Relaxed structures: B3N2P

In B3N2P, every P atom was replaced by As or Sb. Each began in the structure of B3N2P, and the atoms and the lattice relaxed within its symmetry.

B3N2As (P-6m2), held on the lattice of B3N2P, relaxed in rev-vdW-DF2 (VASP):
{"group": "P-6m2", "cell": {"a": 2.593, "c": 19.99}, "sites": [["As", "2g", 0, 0, 0.1868], ["B", "1e", "2/3", "1/3", 0], ["B", "1f", "2/3", "1/3", 0.5], ["B", "2i", "2/3", "1/3", 0.1025], ["B", "2i", "2/3", "1/3", 0.3463], ["N", "1b", 0, 0, 0.5], ["N", "1c", "1/3", "2/3", 0], ["N", "2h", "1/3", "2/3", 0.3466]]}
